Ru2PdCoSi2 (P-6m2)

This crystal was derived from Ru2PdNiSi2 (P-6m2; itself made from Ni2Si by substitution) by replacing Ni by Pt, then replacing Pt by Co.

How was it computed?
PBE: plane-wave DFT (our DFT code), gave the structure
SevenNet-0: machine-learned potential, relaxed for itself
r2SCAN: meta-GGA DFT (our DFT code), relaxed for itself
LDA: plane-wave DFT (VASP), relaxed for itself

Computing times, on virtual CPUs of a shared Intel Xeon (Granite Rapids) server
Method | k-points | One run
PBE (our DFT code) | 11×11×7 | 3.2 min on 2 CPUs
LDA (VASP) | 11×11×7 | not given
r2SCAN (our DFT code) | 11×11×7 | 78 s on 6 CPUs
SevenNet-0 | n/a | under 1 s on 1 CPU
One run is the wall time to compute the 6-atom cell from scratch, at fixed geometry with those k-points, plus any analysis of its bands, orbitals and charges, which differs between methods.

A machine-learned potential finds that this structure, once disturbed, distorts and gains at least 150 meV per atom. The density of states is a broadened average over interpolated bands, and can be 20% or more from the value at the Fermi level itself. The spins were started parallel, and another order may lie lower.

Where are the atoms?
The crystal is hexagonal (P-6m2). Its primitive cell in POSCAR format:
Ru2PdCoSi2
1.0
4.0459 0 0
-2.0229 3.5038 0
0 0 5.505
Si Co Ru Pd
2 1 2 1
Direct
0.3333 0.6667 0
0 0 0.5
0 0 0
0.6667 0.3333 0.2364
0.6667 0.3333 0.7636
0.3333 0.6667 0.5

What does the calculation predict?
Property | PBE | SevenNet-0 | r2SCAN | LDA
Formation energy (eV/atom) | −0.257 | −0.357 | −0.217 | −0.320
Spin moment per atom (μB) | 0.05 | n/a | 0.12 | 0.00
Volume per atom (Å³) | 13.01 | 13.05 | 12.77 | 12.38
Density of states at E_F (states/eV per atom) | 1.05 | n/a | 0.79 | 1.02

It has no band gap in PBE, and the states at the Fermi level are mainly Ru d and Co d.

What is known of its stability?
At 0 K, SevenNet-0 finds it unstable, with imaginary vibration at the zone centre (down to 60i cm⁻¹).